Orthorhombic Rb2NaKH4 from first principles

Rb2NaKH4 was built from Rb3KH4 (Cmmm) by replacing 33.3% of the Rb by Cs in an ordered pattern, then replacing Cs by Na.

Method
The DFT code relaxed the cell in HSE06, with the DFT code's soft PAW datasets, plane waves to 420 eV, Gaussian smearing of 0.02 eV. A copy was also relaxed with r2SCAN, r2SCAN+D3(BJ)-ATM+SOC and the machine-learned potential PET-OMAD-S.

Computing times, on virtual CPUs of a shared AMD EPYC server
Method | k-points | One run
HSE06 | 4×4×6 | 27 s on 2 CPUs
r2SCAN | 4×4×6 | 24 s on 1 CPU
r2SCAN+D3(BJ)-ATM+SOC | 4×4×6 | 41 s on 1 CPU
revPBE0 | 3×3×4 | 36 s on 1 CPU
PET-OMAD-S | n/a | under 1 s on 1 CPU
One run is the wall time to compute the 8-atom cell from scratch, at fixed geometry with those k-points, plus any analysis of its bands, orbitals and charges, which differs between methods. Semilocal runs correct the energies, forces and stresses of revPBE0 for a coarse k-mesh, and a single run's time leaves them out.

Structure
Orthorhombic, Cmmm (No. 65), with a = 8.073 Å, b = 11.300 Å, c = 4.084 Å
H 4h (0.254, 0, 1/2), 4i (0, 0.2196, 0)
K 2b (0, 1/2, 0)
Na 2a (0, 0, 0)
Rb 4f (1/4, 1/4, 1/2)

Rb has 6 H at 2.83 to 2.89 Å; K has 6 H at 2.85 to 3.17 Å; Na has 6 H at 2.48 to 2.89 Å.

Stability
At 0 K, HSE06 finds it unstable, with imaginary vibration at the zone centre (down to 96i cm⁻¹).

Properties
Band gap (eV): HSE06 gives 3.58, r2SCAN gives 2.99, r2SCAN+D3(BJ)-ATM+SOC gives 2.95
Formation energy (eV/atom): HSE06 gives −0.147, r2SCAN gives −0.215, r2SCAN+D3(BJ)-ATM+SOC gives −0.242, PET-OMAD-S gives −0.149
Volume per atom (Å³): HSE06 gives 23.28, r2SCAN gives 23.06, r2SCAN+D3(BJ)-ATM+SOC gives 22.48, PET-OMAD-S gives 22.35
Bulk modulus (GPa): PET-OMAD-S gives 14
Harmonic-mean electron mass (m_e): r2SCAN gives 0.516, r2SCAN+D3(BJ)-ATM+SOC gives 0.513
Shear modulus (GPa): PET-OMAD-S gives 9